HfZrCrN3 (Imm2)

The starting structure is that of Zr2CrN3 (Immm), with 1/2 of the Zr replaced by Hf in one ordered arrangement.

Structure relaxed by PBEsol in the program Quantum ESPRESSO. Relaxed separately: the machine-learned potential SevenNet-l3i5.

Computing times, on virtual CPUs of a shared server
Method | k-points | One run
PBEsol (Quantum ESPRESSO) | 11×11×11 | 1.9 min on 6 CPUs
r2SCAN (VASP) | 11×11×11 | not given
SevenNet-l3i5 | n/a | under 1 s on 1 CPU
One run is the wall time to compute the 6-atom cell from scratch, at fixed geometry with those k-points, plus any analysis of its bands, orbitals and charges, which differs between methods.

A machine-learned potential finds that this structure, once disturbed, distorts and gains at least 23 meV per atom. The properties listed below are for a state without spin. A further run found that under PBEsol a magnetic state lies lower, so the missing moment comes from the set-up and isn't that functional's prediction. The density of states is a broadened average over interpolated bands, and can be 20% or more from the value at the Fermi level itself. The k-mesh alone can make changes of about 3% in the density of states, so its trend here is hardly resolved.

Property | Method and value
Formation energy (eV/atom) | PBEsol gives −1.457, SevenNet-l3i5 gives −1.281
Volume per atom (Å³) | PBEsol gives 10.66, SevenNet-l3i5 gives 11.05
Bulk modulus (GPa) | SevenNet-l3i5 gives 219
Density of states at E_F (states/eV per atom) | PBEsol gives 0.42

It has no band gap in PBEsol, and the states at the Fermi level are mainly Cr d.

At 0 K, SevenNet-l3i5 finds it unstable, with imaginary vibration in a supercell of 24 atoms (down to 115i cm⁻¹).

The crystal is orthorhombic (Imm2). Its primitive cell in extended XYZ format, in Å:
6
Lattice="-3.0381 0 0 0 3.5368 0 1.519 -1.7684 -5.9527" pbc="T T T"
N 0 1.768 -0.02
N 0 0 -2.008
N -1.519 1.768 -3.929
Cr -1.519 1.768 -5.948
Zr 0 0 -4.176
Hf -1.519 1.768 -1.778